Relaxed structures: Cd5S3Te2

In Cd5S3Te2, every Cd atom was replaced by Mg, Zn, Hg or Pb. Each began in the structure of Cd5S3Te2, and the atoms and the lattice relaxed within its symmetry.

Mg5S3Te2 (I-4m2), relaxed in PBE (VASP):
{"group": "I-4m2", "cell": {"a": 4.295, "c": 29.353}, "sites": [["Mg", "2a", 0, 0, 0], ["Mg", "4e", 0, 0, 0.2069], ["Mg", "4e", 0, 0, 0.3808], ["S", "2d", 0, 0.5, 0.75], ["S", "4f", 0, 0.5, 0.1634], ["Te", "4f", 0, 0.5, 0.5596]]}

Hg5S3Te2 (I-4m2), held on the lattice of Cd5S3Te2, relaxed in PBE (VASP):
{"group": "I-4m2", "cell": {"a": 4.409, "c": 30.686}, "sites": [["Hg", "2a", 0, 0, 0], ["Hg", "4e", 0, 0, 0.2052], ["Hg", "4e", 0, 0, 0.3855], ["S", "2d", 0, 0.5, 0.75], ["S", "4f", 0, 0.5, 0.1601], ["Te", "4f", 0, 0.5, 0.5572]]}
